Orthorhombic MgMnZn6 from first principles

The starting structure is a calculated one from the Alexandria database (agm005737460).

How was it computed?
The geometry is from PBEsol (our DFT code, 420 eV cutoff) under symmetry constraints. Single-point runs followed with the hybrid HSE06 (our DFT code). Values from the machine-learned potential PET-OMat-S follow a separate relaxation.

Computing times, on virtual CPUs of a shared AMD EPYC server
Method | k-points | One run
PBEsol (our DFT code) | 9×7×7 | 1.8 min on 1 CPU
r2SCAN (VASP) | 9×7×7 | not given
HSE06 (our DFT code) | 9×7×7 | 1.8 min on 12 CPUs
PET-OMat-S | n/a | under 1 s on 1 CPU
PBEsol+DMFT (w2dynamics) | 8×6×6 | not given
One run is the wall time to compute the 8-atom cell from scratch, at fixed geometry with those k-points, plus any analysis of its bands, orbitals and charges, which differs between methods. DMFT's k-points and times are for primitive cells, which can have fewer atoms, and one run covers its bands and all the iterations of its loop.

The formation energy's elemental references include antiferromagnetic fcc Mn. HSE06 tends to make a metal's bands too wide and its moments too large, so a GGA is often nearer to measurement. Bulk MgMnZn6 was computed with parallel spins. At its relaxed geometry under PBEsol, the lower of two antiparallel starts ends about 35 meV per magnetic atom higher, and no other order was tried.

Where are the atoms?
The crystal is orthorhombic (Amm2). Its primitive cell in JSON:
{"lattice_angstrom": [[4.0736, 0.0, 0.0], [0.0, 4.1432, 3.3991], [0.0, -4.1432, 3.3991]], "species": ["Mg", "Mn", "Zn", "Zn", "Zn", "Zn", "Zn", "Zn"], "fractional": [[0.0, 0.9979, 0.9979], [0.5, 0.294, 0.294], [0.0, 0.5389, 0.5389], [0.5, 0.741, 0.741], [0.0, 0.4966, 0.0542], [0.0, 0.0542, 0.4966], [0.5, 0.2599, 0.7853], [0.5, 0.7853, 0.2599]]}

What does the calculation predict?
Property | PBEsol | HSE06 | PET-OMat-S
Formation energy (eV/atom) | 0.040 | n/a | 0.004
Spin moment per atom (μB) | 0.34 | 0.45 | n/a
Volume per atom (Å³) | 14.34 | n/a | 15.22
Bulk modulus (GPa) | n/a | n/a | 67

It has no band gap in PBEsol, and the states at the Fermi level are mainly Mn d and Zn p. It has none in HSE06 either. Dynamical mean-field theory (PBEsol+DMFT in w2dynamics; U = 6 eV and J = 0.76 eV on Mn d) describes the paramagnet at 600 K. Such results depend on U and J. The paramagnet is a bad metal, in which d electrons of Mn scatter too strongly to form quasiparticles, so it has no mass enhancement. It has unscreened d moments of up to 2.7 μB.

What is known of its stability?
At 0 K, PBEsol finds it unstable, with imaginary vibration at the zone centre (down to 52i cm⁻¹). In PBEsol it is unstable against its elements.